Nb2Pd3 (I4/mmm)

The starting structure is a calculated one from the Alexandria database (agm005531060).

Method
r2SCAN: meta-GGA DFT (our DFT code), gave the structure
HSE06: hybrid DFT (our DFT code), at the r2SCAN geometry
PBEsol: plane-wave DFT (our DFT code), relaxed for itself
MACE-MPA-0: machine-learned potential, relaxed for itself

Computing times, on virtual CPUs of a shared AMD EPYC server
Method | k-points | One run
r2SCAN (our DFT code) | 13×13×13 | 75 s on 1 CPU
r2SCAN (VASP) | 13×13×13 | not given
PBEsol (our DFT code) | 13×13×13 | 39 s on 1 CPU
r2SCAN+SOC (our DFT code) | 13×13×13 | 94 s on 4 CPUs
MS0 (VASP) | 13×13×13 | not given
HSE06 (our DFT code) | 12×12×12 | 34 s on 16 CPUs
HSEsol (our DFT code) | 12×12×12 | 36 s on 16 CPUs
MACE-MPA-0 | n/a | under 1 s on 1 CPU
One run is the wall time to compute the 5-atom cell from scratch, at fixed geometry with those k-points, plus any analysis of its bands, orbitals and charges, which differs between methods.

HSE06 tends to make a metal's bands too wide and its moments too large, so a GGA is often nearer to measurement. The density of states is a broadened average over interpolated bands, and can be 20% or more from the value at the Fermi level itself.

Structure
The crystal is tetragonal (I4/mmm). Its primitive cell in extended XYZ format, in Å:
5
Lattice="0 -2.8061 0 -2.8061 0 0 -1.4031 -1.4031 -10.076" pbc="T T T"
Nb -1.403 -1.403 -2.045
Nb -2.806 -2.806 -8.031
Pd 0 0 0
Pd -1.403 -1.403 -6.057
Pd -2.806 -2.806 -4.019

Properties
Property | Method and value
Formation energy (eV/atom) | r2SCAN gives −0.330, PBEsol gives −0.347, MACE-MPA-0 gives −0.334
Volume per atom (Å³) | r2SCAN gives 15.87, PBEsol gives 15.51, MACE-MPA-0 gives 16.19
Bulk modulus (GPa) | PBEsol gives 208, MACE-MPA-0 gives 181
Density of states at E_F (states/eV per atom) | r2SCAN gives 0.66, HSE06 gives 0.52, PBEsol gives 0.70
Shear modulus (GPa) | PBEsol gives 74, MACE-MPA-0 gives 68
Debye temperature from elasticity (K) | PBEsol gives 352, MACE-MPA-0 gives 337
Highest phonon at Γ (cm⁻¹) | PBEsol gives 222, MACE-MPA-0 gives 201

It has no band gap in r2SCAN, and the states at the Fermi level are mainly Nb d and Pd d. It has none in HSE06 or HSEsol either.

Stability
At 0 K, PBEsol finds no imaginary vibration at the zone centre.